Relaxed structures: K2CdSnS4

One point defect at a time was put into K2CdSnS4: S vacancy (site 1 of 2); K interstitial. The perfect cell has 32 atoms. Its lattice was held, and the atoms relaxed.

K2CdSnS4 (C2), relaxed in r2SCAN+rVV10:
{"group": "C2", "cell": {"a": 9.602, "b": 8.602, "c": 7.191, "beta": 131.84}, "sites": [["Cd", "2a", 0, 0.5361, 0], ["K", "2a", 0, 0.989, 0], ["K", "2b", 0, 0.779, 0.5], ["S", "4c", 0.1781, 0.4608, 0.4449], ["S", "4c", 0.2227, 0.1825, 0.9016], ["Sn", "2b", 0, 0.3042, 0.5]]}

A neutral S vacancy (site 1 of 2) in K2CdSnS4 (C2), 32-atom cell, relaxed in HSE06:
31
Lattice="-9.5948 0 0.0024 -0.0433 0 -10.6319 4.7757 -9.2029 -5.3171" pbc="T T T"
Cd -0.328 -8.986 -15.686
S 2.007 -8.308 -14.892
Sn 2.303 -6.592 -13.231
K -2.667 -6.404 -13.04
S 0.314 -5.28 -13.021
S -2.377 -3.334 -11.357
S 2.694 -7.366 -10.985
Cd 0.005 -4.177 -10.73
Cd -4.791 -8.79 -10.57
K -5.259 -4.485 -10.637
S -7.705 -2.538 -10.312
S -2.513 -7.826 -9.845
S -0.409 -5.02 -8.335
Sn -6.914 -1.325 -8.276
K -1.988 -2.104 -8.229
Sn -2.324 -6.424 -7.922
K 2.235 -7.003 -7.785
S -4.422 -5.267 -7.707
S -9.013 -0.172 -7.654
S -6.828 -2.627 -6.151
S -1.97 -7.185 -5.643
Cd -4.874 -4.111 -5.495
K -4.601 -8.863 -5.36
K -4.668 -0.111 -5.356
K 0.005 -4.243 -5.337
S -2.776 -2.782 -4.855
S -5.437 -5.122 -3.179
K -7.204 -2.099 -2.856
S -0.523 -0.574 -2.931
Sn -2.515 -1.887 -2.624
S -4.44 -0.509 -2.172

A neutral S vacancy (site 1 of 2) in K2CdSnS4 (C2), 32-atom cell, relaxed in PBEsol:
31
Lattice="-9.4949 0 0.0103 -0.0342 0 -10.6431 4.7304 -8.8576 -5.3267" pbc="T T T"
Cd -0.358 -8.647 -15.738
S 1.97 -8.07 -14.937
Sn 2.296 -6.366 -13.258
S 0.334 -4.995 -13.067
K -2.574 -6.192 -13.024
S -2.324 -3.231 -11.322
S 2.623 -7.088 -10.977
K -5.161 -4.348 -10.688
Cd 0.065 -4.001 -10.746
Cd -4.784 -8.501 -10.582
S -7.536 -2.404 -10.337
S -2.506 -7.563 -9.903
S -0.309 -4.827 -8.373
K -2.099 -2.106 -8.212
Sn -6.832 -1.254 -8.224
Sn -2.273 -6.176 -7.964
K 2.294 -6.658 -7.797
S -4.313 -4.901 -7.759
S -9.007 -0.206 -7.636
S -6.796 -2.59 -6.107
S -2 -6.869 -5.637
Cd -4.799 -3.976 -5.468
K -0.006 -4.131 -5.376
K -4.573 -8.569 -5.314
K -4.625 -0.127 -5.339
S -2.71 -2.682 -4.848
S -5.297 -4.952 -3.175
K -7.155 -2.049 -2.872
S -0.49 -0.481 -2.903
Sn -2.484 -1.805 -2.6
S -4.44 -0.445 -2.183

A neutral S vacancy (site 1 of 2) in K2CdSnS4 (C2), 32-atom cell, relaxed in r2SCAN:
31
Lattice="-9.6134 0 0.0097 -0.0352 0 -10.7101 4.7891 -8.9096 -5.3599" pbc="T T T"
Cd -0.352 -8.699 -15.854
S 1.983 -8.073 -15.034
Sn 2.315 -6.395 -13.332
K -2.602 -6.218 -13.139
S 0.352 -5.03 -13.144
S -2.34 -3.208 -11.4
S 2.654 -7.145 -11.064
K -5.192 -4.385 -10.761
Cd 0.063 -4.017 -10.805
Cd -4.834 -8.557 -10.649
S -7.612 -2.442 -10.375
S -2.546 -7.569 -9.967
S -0.345 -4.858 -8.416
Sn -6.921 -1.277 -8.258
K -2.144 -2.101 -8.24
Sn -2.308 -6.204 -8.016
K 2.327 -6.659 -7.848
S -4.347 -4.931 -7.809
S -9.103 -0.235 -7.681
S -6.881 -2.634 -6.147
S -2.039 -6.938 -5.702
Cd -4.858 -4.01 -5.497
K -0.006 -4.158 -5.405
K -4.704 -0.117 -5.387
K -4.651 -8.635 -5.338
S -2.746 -2.709 -4.86
S -5.386 -5.001 -3.189
K -7.243 -2.054 -2.882
S -0.511 -0.488 -2.92
Sn -2.51 -1.805 -2.625
S -4.47 -0.454 -2.216

A neutral S vacancy (site 1 of 2) in K2CdSnS4 (C2), 32-atom cell, relaxed in r2SCAN+rVV10:
31
Lattice="-9.6023 0 0.0166 -0.0276 0 -10.7162 4.7874 -8.6019 -5.3664" pbc="T T T"
Cd -0.388 -8.453 -15.899
S 1.949 -7.753 -15.131
Sn 2.308 -6.174 -13.349
K -2.556 -5.995 -13.195
S 0.361 -4.791 -13.153
S -2.287 -3.029 -11.346
S 2.602 -6.945 -11.087
K -5.07 -4.33 -10.78
Cd 0.114 -3.873 -10.788
Cd -4.848 -8.315 -10.672
S -7.468 -2.388 -10.353
S -2.571 -7.254 -10.052
S -0.327 -4.659 -8.406
K -2.221 -1.987 -8.183
Sn -6.887 -1.244 -8.194
Sn -2.31 -5.98 -8.045
K 2.38 -6.293 -7.849
S -4.312 -4.656 -7.825
S -9.116 -0.267 -7.689
S -6.906 -2.63 -6.109
S -2.125 -6.738 -5.734
Cd -4.825 -3.911 -5.461
K -0.006 -4.107 -5.407
K -4.738 -0.122 -5.382
K -4.702 -8.444 -5.316
S -2.698 -2.642 -4.837
S -5.352 -4.823 -3.148
K -7.235 -1.975 -2.869
S -0.486 -0.405 -2.913
Sn -2.489 -1.71 -2.617
S -4.468 -0.382 -2.255

A neutral K interstitial in K2CdSnS4 (C2), 32-atom cell, spin-polarized, relaxed in HSE06:
33
Lattice="-9.5948 0 0.0024 -0.0433 0 -10.6319 4.7757 -9.2029 -5.3171" pbc="T T T"
K -2.43 -6.91 -13.399
Sn 2.273 -6.155 -13.249
S 0.198 -5.055 -12.807
S 2.672 -7.582 -11.367
K -4.988 -2.438 -11.034
Cd -4.788 -9.007 -10.757
S -2.018 -2.617 -10.841
K -4.719 -5.464 -10.572
Cd -0.153 -4.199 -10.435
S -2.63 -7.665 -10.034
S -7.381 -3.513 -9.677
S -5.191 -0.52 -8.504
K 2.236 -6.746 -8.182
S -0.569 -5.188 -8.093
Sn -7.147 -1.847 -7.981
Sn -2.521 -6.529 -7.887
K -2.323 -2.078 -7.938
S -9.09 -0.444 -7.824
S -4.548 -5.286 -7.585
S -2.373 -7.86 -5.897
S -6.874 -2.622 -5.742
K 4.343 -9.005 -5.416
Cd 0.048 -8.358 -5.402
K -4.684 -0.061 -5.423
Cd -4.817 -4.115 -5.33
K 0.063 -4.221 -5.209
S -2.727 -2.761 -5.099
S 2.045 -6.963 -4.869
S -0.509 -0.452 -3.117
S -5.328 -4.745 -2.862
K -7.229 -1.414 -2.836
Sn -2.404 -1.965 -2.724
S -4.238 -0.263 -2.349

A neutral K interstitial in K2CdSnS4 (C2), 32-atom cell, spin-polarized, relaxed in PBEsol:
33
Lattice="-9.4949 0 0.0103 -0.0342 0 -10.6431 4.7304 -8.8576 -5.3267" pbc="T T T"
K -2.408 -6.579 -13.425
Sn 2.306 -5.869 -13.255
S 0.23 -4.716 -12.857
S 2.66 -7.25 -11.32
K -5.06 -2.24 -11.04
S -2.146 -2.696 -10.884
Cd -4.76 -8.709 -10.742
K -4.538 -5.208 -10.607
Cd -0.166 -4.118 -10.44
S -2.577 -7.459 -10.054
S -7.312 -3.461 -9.673
S -5.115 -0.411 -8.501
K 2.298 -6.47 -8.184
S -0.512 -5.03 -8.095
K -2.373 -2.161 -7.969
Sn -7.072 -1.766 -7.989
Sn -2.496 -6.348 -7.889
S -9.07 -0.428 -7.805
S -4.466 -4.986 -7.632
S -2.378 -7.643 -5.86
S -6.778 -2.518 -5.736
K 4.272 -8.806 -5.391
Cd 0.07 -7.941 -5.416
K -4.611 -0.057 -5.428
K 0.098 -4.061 -5.251
Cd -4.736 -3.982 -5.333
S -2.635 -2.657 -5.092
S 2.106 -6.652 -4.899
S -0.498 -0.393 -3.07
S -5.178 -4.462 -2.857
K -7.182 -1.486 -2.859
Sn -2.421 -1.899 -2.714
S -4.238 -0.184 -2.366

A neutral K interstitial in K2CdSnS4 (C2), 32-atom cell, spin-polarized, relaxed in r2SCAN:
33
Lattice="-9.6134 0 0.0097 -0.0352 0 -10.7101 4.7891 -8.9096 -5.3599" pbc="T T T"
K -2.451 -6.588 -13.5
Sn 2.32 -5.945 -13.34
S 0.251 -4.806 -12.922
S 2.69 -7.338 -11.422
K -5.062 -2.278 -11.101
S -2.138 -2.692 -10.913
Cd -4.8 -8.783 -10.801
K -4.64 -5.245 -10.675
Cd -0.169 -4.145 -10.489
S -2.617 -7.468 -10.099
S -7.416 -3.403 -9.78
S -5.21 -0.41 -8.554
K 2.329 -6.502 -8.238
S -0.521 -5.05 -8.118
K -2.385 -2.02 -8.006
Sn -7.163 -1.763 -8.048
Sn -2.517 -6.345 -7.945
S -9.142 -0.401 -7.86
S -4.51 -5.025 -7.687
S -2.39 -7.636 -5.916
S -6.897 -2.549 -5.804
Cd 0.065 -7.998 -5.473
K -4.703 -0.043 -5.456
K 4.373 -8.856 -5.448
Cd -4.825 -4.008 -5.371
K 0.058 -4.069 -5.248
S -2.722 -2.66 -5.144
S 2.134 -6.736 -4.908
S -0.492 -0.478 -3.104
S -5.304 -4.524 -2.874
K -7.241 -1.529 -2.842
Sn -2.441 -1.951 -2.739
S -4.245 -0.211 -2.389

A neutral K interstitial in K2CdSnS4 (C2), 32-atom cell, spin-polarized, relaxed in r2SCAN+rVV10:
33
Lattice="-9.6023 0 0.0166 -0.0276 0 -10.7162 4.7874 -8.6019 -5.3664" pbc="T T T"
K -2.454 -6.234 -13.529
Sn 2.338 -5.764 -13.337
S 0.282 -4.601 -12.932
S 2.681 -7.157 -11.425
K -5.073 -2.161 -11.078
S -2.192 -2.662 -10.897
Cd -4.749 -8.547 -10.792
K -4.646 -5.084 -10.682
Cd -0.193 -4.065 -10.481
S -2.58 -7.219 -10.101
S -7.426 -3.282 -9.825
S -5.195 -0.317 -8.549
K 2.359 -6.264 -8.256
S -0.495 -4.853 -8.078
Sn -7.144 -1.675 -8.068
K -2.383 -1.851 -7.996
Sn -2.514 -6.114 -7.944
S -9.124 -0.319 -7.869
S -4.506 -4.797 -7.721
S -2.38 -7.391 -5.907
S -6.917 -2.457 -5.818
Cd 0.089 -7.649 -5.519
K -4.717 -0.059 -5.456
Cd -4.857 -3.917 -5.365
K 0.059 -3.912 -5.224
S -2.72 -2.622 -5.149
S 2.203 -6.508 -4.92
S -0.476 -0.493 -3.096
S -5.283 -4.342 -2.851
K -7.225 -1.545 -2.808
Sn -2.448 -1.945 -2.737
S -4.235 -0.198 -2.42
K -0.37 -0.034 -0.1
